Relaxed structures: K2TiNbO6

In K2TiNbO6, one Ti atom in 4 was replaced by Mn or Bi. All runs used one cell of 40 atoms, in which the atoms and the lattice relaxed.

K2TiNbO6 (P4mm), spin-polarized, relaxed in r2SCAN+rVV10:
{"group": "P4mm", "cell": {"a": 3.954, "c": 7.975}, "sites": [["K", "1b", 0.5, 0.5, 0.0424], ["K", "1b", 0.5, 0.5, 0.5311], ["Nb", "1a", 0, 0, 0.7803], ["O", "1a", 0, 0, 0.0466], ["O", "1a", 0, 0, 0.5443], ["O", "2c", 0, 0.5, 0.2915], ["O", "2c", 0, 0.5, 0.7953], ["Ti", "1a", 0, 0, 0.279]]}

Mn substituting for Ti in K2TiNbO6 (P4mm), 1 in 4, spin-polarized, relaxed in r2SCAN:
{"group": "I4mm", "cell": {"a": 7.563, "c": 20.039}, "sites": [["K", "8c", 0.2438, 0.2438, 0.4894], ["K", "8c", 0.2477, 0.2477, 0.7534], ["Mn", "2a", 0, 0, 0.885], ["Nb", "2a", 0, 0, 0.1182], ["Nb", "2a", 0, 0, 0.617], ["Nb", "4b", 0, 0.5, 0.1162], ["O", "2a", 0, 0, 0.2071], ["O", "2a", 0, 0, 0.4583], ["O", "2a", 0, 0, 0.7059], ["O", "2a", 0, 0, 0.9639], ["O", "4b", 0, 0.5, 0.2052], ["O", "4b", 0, 0.5, 0.4625], ["O", "8d", 0, 0.2262, 0.8609], ["O", "8d", 0, 0.249, 0.0916], ["O", "8d", 0, 0.2498, 0.5921], ["O", "8d", 0, 0.2569, 0.351], ["Ti", "2a", 0, 0, 0.3731], ["Ti", "4b", 0, 0.5, 0.3776]]}

Mn substituting for Ti in K2TiNbO6 (P4mm), 1 in 4, spin-polarized, relaxed in PBEsol (doubtful):
{"group": "I4mm", "cell": {"a": 7.517, "c": 20.165}, "sites": [["K", "8c", 0.2433, 0.2433, 0.4898], ["K", "8c", 0.2485, 0.2485, 0.7543], ["Mn", "2a", 0, 0, 0.8836], ["Nb", "2a", 0, 0, 0.1182], ["Nb", "2a", 0, 0, 0.618], ["Nb", "4b", 0, 0.5, 0.1165], ["O", "2a", 0, 0, 0.2066], ["O", "2a", 0, 0, 0.457], ["O", "2a", 0, 0, 0.7066], ["O", "2a", 0, 0, 0.9628], ["O", "4b", 0, 0.5, 0.205], ["O", "4b", 0, 0.5, 0.462], ["O", "8d", 0, 0.2275, 0.8622], ["O", "8d", 0, 0.2491, 0.0912], ["O", "8d", 0, 0.2493, 0.5921], ["O", "8d", 0, 0.2578, 0.35], ["Ti", "2a", 0, 0, 0.3723], ["Ti", "4b", 0, 0.5, 0.3774]]}

Bi substituting for Ti in K2TiNbO6 (P4mm), 1 in 4, spin-polarized, relaxed in r2SCAN:
{"group": "I4mm", "cell": {"a": 7.978, "c": 16.114}, "sites": [["Bi", "2a", 0, 0, 0.855], ["K", "8c", 0.2483, 0.2483, 0.2331], ["K", "8c", 0.2496, 0.2496, 0.9797], ["Nb", "2a", 0, 0, 0.1085], ["Nb", "2a", 0, 0, 0.6022], ["Nb", "4b", 0, 0.5, 0.1114], ["O", "2a", 0, 0, 0.2301], ["O", "2a", 0, 0, 0.4776], ["O", "2a", 0, 0, 0.7234], ["O", "2a", 0, 0, 0.9845], ["O", "4b", 0, 0.5, 0.2265], ["O", "4b", 0, 0.5, 0.477], ["O", "8d", 0, 0.2469, 0.3554], ["O", "8d", 0, 0.2499, 0.1061], ["O", "8d", 0, 0.25, 0.6007], ["O", "8d", 0, 0.2604, 0.8527], ["Ti", "2a", 0, 0, 0.357], ["Ti", "4b", 0, 0.5, 0.3631]]}

Bi substituting for Ti in K2TiNbO6 (P4mm), 1 in 4, spin-polarized, relaxed in PBEsol (doubtful):
{"group": "I4mm", "cell": {"a": 7.962, "c": 16.04}, "sites": [["Bi", "2a", 0, 0, 0.8546], ["K", "8c", 0.2478, 0.2478, 0.2332], ["K", "8c", 0.2494, 0.2494, 0.4791], ["Nb", "2a", 0, 0, 0.1086], ["Nb", "2a", 0, 0, 0.601], ["Nb", "4b", 0, 0.5, 0.1104], ["O", "2a", 0, 0, 0.23], ["O", "2a", 0, 0, 0.4784], ["O", "2a", 0, 0, 0.7234], ["O", "2a", 0, 0, 0.9848], ["O", "4b", 0, 0.5, 0.2271], ["O", "4b", 0, 0.5, 0.4781], ["O", "8d", 0, 0.247, 0.3552], ["O", "8d", 0, 0.2499, 0.1062], ["O", "8d", 0, 0.2502, 0.601], ["O", "8d", 0, 0.2612, 0.8531], ["Ti", "2a", 0, 0, 0.3561], ["Ti", "4b", 0, 0.5, 0.3625]]}

Bi substituting for Ti in K2TiNbO6 (P4mm), 1 in 4, spin-polarized, relaxed in r2SCAN+rVV10:
{"group": "I4mm", "cell": {"a": 7.961, "c": 16.032}, "sites": [["Bi", "2a", 0, 0, 0.8545], ["K", "8c", 0.2486, 0.2486, 0.2328], ["K", "8c", 0.2497, 0.2497, 0.9794], ["Nb", "2a", 0, 0, 0.108], ["Nb", "2a", 0, 0, 0.6013], ["Nb", "4b", 0, 0.5, 0.1111], ["O", "2a", 0, 0, 0.2309], ["O", "2a", 0, 0, 0.4779], ["O", "2a", 0, 0, 0.7236], ["O", "2a", 0, 0, 0.9844], ["O", "4b", 0, 0.5, 0.2274], ["O", "4b", 0, 0.5, 0.4776], ["O", "8d", 0, 0.2472, 0.3554], ["O", "8d", 0, 0.2498, 0.1064], ["O", "8d", 0, 0.2502, 0.6009], ["O", "8d", 0, 0.2603, 0.8531], ["Ti", "2a", 0, 0, 0.3558], ["Ti", "4b", 0, 0.5, 0.3623]]}
